Trigonal InMnVBr6 from first principles

InMnVBr6 was derived from InMnVF6 (P312) by replacing F by Br.

How was it computed?
We optimised the atoms and lattice with plane-wave PBEsol in GPAW, keeping the symmetry. For comparison we relaxed it with r2SCAN (VASP) and mBEEF (VASP).

Computing times, on virtual CPUs of a shared Intel Xeon server
Method | k-points | One run
PBEsol (GPAW) | 5×5×5 | 1.9 min on 4 CPUs
r2SCAN (VASP) | 5×5×5 | not given
mBEEF (VASP) | 5×5×5 | not given
PBEsol+DMFT (w2dynamics) | 6×6×6 | not given
One run is the wall time to compute the 9-atom cell from scratch, at fixed geometry with those k-points, plus any analysis of its bands, orbitals and charges, which differs between methods. DMFT's k-points and times are for primitive cells, which can have fewer atoms, and one run covers its bands and all the iterations of its loop.

PBEsol often misses the gap of magnetic compounds like this one. The formation energy's elemental references include the Br2 molecule and antiferromagnetic fcc Mn. mBEEF is a meta-GGA that was fitted to molecules, solids and adsorption together. The density of states is a broadened average over interpolated bands, and can be 20% or more from the value at the Fermi level itself. Bulk InMnVBr6 was computed with parallel spins. At its relaxed geometry under PBEsol, one antiparallel start ends about 40 meV per magnetic atom higher, and no other order was tried.

What does the calculation predict?
Property | Method and value
Formation energy (eV/atom) | PBEsol gives −0.887, r2SCAN gives −1.212, mBEEF gives −1.128
Spin moment per atom (μB) | PBEsol gives 0.78, r2SCAN gives 0.78, mBEEF gives 0.78
Volume per atom (Å³) | PBEsol gives 29.06, r2SCAN gives 28.92, mBEEF gives 30.24
Density of states at E_F (states/eV per atom) | PBEsol gives 0.63, r2SCAN gives 0.39, mBEEF gives 0.48

It has no band gap in PBEsol, and the states at the Fermi level are mainly V d. The hybrid HSE06 in the program VASP has no result, as it failed a test of convergence. Dynamical mean-field theory (PBEsol+DMFT in w2dynamics; U = 6.8 eV and J = 0.76 eV on Mn d; U = 5.8 eV and J = 0.64 eV on V d; a static U of 3 eV on Br p) describes the paramagnet at 600 K. Such results depend on U and J, and some true Mott insulators stay metals. The paramagnet is a bad metal with frozen moments, and no quasiparticles at the Fermi level. It has unscreened d moments of up to 4.8 μB.

Where are the atoms?
The crystal is trigonal (P312). Its primitive cell in fractional coordinates:
a, b, c = 6.682, 6.682, 6.765 Å; α, β, γ = 90°, 90°, 120°
Br 0.3426 0.0401 0.2177
Br 0.9599 0.3024 0.2177
Br 0.6976 0.6574 0.2177
Br 0.9599 0.6574 0.7823
Br 0.6976 0.0401 0.7823
Br 0.3426 0.3024 0.7823
V 0.6667 0.3333 0
Mn 0 0 0
In 0.3333 0.6667 0.5